Orthorhombic Cd2ZnSeTe2 from first principles

Cd2ZnSeTe2 was built from Cd2HgSeTe2 (C2; itself made from CdTe by substitution) by replacing Hg by Zn.

Method
Structure relaxed by r2SCAN in our DFT code. Also run on that structure: the hybrid HSE06 (VASP). Relaxed separately: PBEsol (our DFT code).

Computing times, on virtual CPUs of a shared AMD EPYC server
Method | k-points | One run
r2SCAN (our DFT code) | 10×10×4 | 2 min on 1 CPU
PBEsol (our DFT code) | 10×10×4 | 1.8 min on 1 CPU
LAK (VASP) | 10×10×4 | not given
HSE06 (VASP) | 6×6×2 | not given
One run is the wall time to compute the 6-atom cell from scratch, at fixed geometry with those k-points, plus any analysis of its bands, orbitals and charges, which differs between methods.

Spin-orbit coupling is left out of the properties listed below, though the crystal holds Te. For the thermal conductivity, force constants were fitted to randomly displaced supercells, with k-meshes of their own, for the phonons' Boltzmann equation with three-phonon, four-phonon and isotope scattering. The crystal is perfect, ordered and at its 0 K volume, and conduction and scattering by electrons are left out. With r2SCAN or PBEsol, half of about 90 measured crystals came within a fifth and nine in ten within a factor of 2, not counting the softest and most anharmonic, for which no value is given. Heat that tunnels between modes is added, by Wigner's formula. A random alloy can conduct several times less than an ordered one, and tens of times less if its masses differ widely.

Structure
The crystal is orthorhombic (C222). Its primitive cell in POSCAR format:
Cd2ZnSeTe2
1.0
3.6471 -2.2698 0.0019
3.6471 2.2698 0.0019
-0.0051 0 9.9936
Se Cd Te Zn
1 2 2 1
Direct
0.5 0.5 0.5
0 0.5 0.3362
0.5 0 0.6638
0 0.5 0.8398
0.5 0 0.1602
0.5 0.5 0

Properties
Method | Band gap (eV) | Formation energy (eV/atom) | Volume per atom (Å³) | Mean lattice thermal conductivity at 300 K (W/(m K))
r2SCAN | 0.58 | −0.513 | 27.58 | 1.951
HSE06 | 0.88 | n/a | n/a | n/a
PBEsol | 0.07 | −0.352 | 26.70 | n/a

In r2SCAN the gap is indirect; the valence edge is mainly Te p; the conduction edge is mainly Cd s and Te s.

Stability
At 0 K, r2SCAN finds no imaginary vibration at the zone centre.